Monoclinic InAl2AsBi2 from first principles

InAl2AsBi2 was modelled from GaAl2AsSb2 (Cm; itself made from AlSb by substitution) by replacing Ga by In, then replacing Sb by Bi.

Structure relaxed by PBEsol in our DFT code. Relaxed separately: the machine-learned potential PET-MAD-S 1.6, r2SCAN+D4 (our DFT code) and LDA (GPAW).

Computing times, on virtual CPUs of a shared Intel Xeon (Granite Rapids) server
Method | k-points | One run
PBEsol (our DFT code) | 6×6×5 | 93 s on 1 CPU
LDA (GPAW) | 6×6×5 | not given
r2SCAN+D4 (our DFT code) | 6×6×5 | 3.3 min on 1 CPU
HSEsol (our DFT code) | 4×4×3 | 9.5 min on 1 CPU
PET-MAD-S 1.6 | n/a | under 1 s on 1 CPU
One run is the wall time to compute the 6-atom cell from scratch, at fixed geometry with those k-points, plus any analysis of its bands, orbitals and charges, which differs between methods.

The crystal is monoclinic (Cm). Its primitive cell in extended XYZ format, in Å:
6
Lattice="7.3077 -2.2005 0.0233 7.3077 2.2005 0.0233 -2.6394 0 5.6469" pbc="T T T"
Al 14.396 0 0.055
Al 4.103 0 1.744
In 8.093 0 3.957
As 12.003 0 0.639
Bi 5.208 0 4.253
Bi 1.411 0 2.221

Property | PBEsol | PET-MAD-S 1.6 | r2SCAN+D4 | LDA
Formation energy (eV/atom) | −0.026 | −0.160 | −0.142 | −0.064
Volume per atom (Å³) | 30.31 | 30.60 | 30.25 | 29.38
Bulk modulus (GPa) | 47 | 48 | n/a | n/a
Highest TO phonon at Γ (cm⁻¹) | 329 | 330 | n/a | n/a

It has no band gap in PBEsol.

At 0 K, PBEsol finds no imaginary vibration at the zone centre.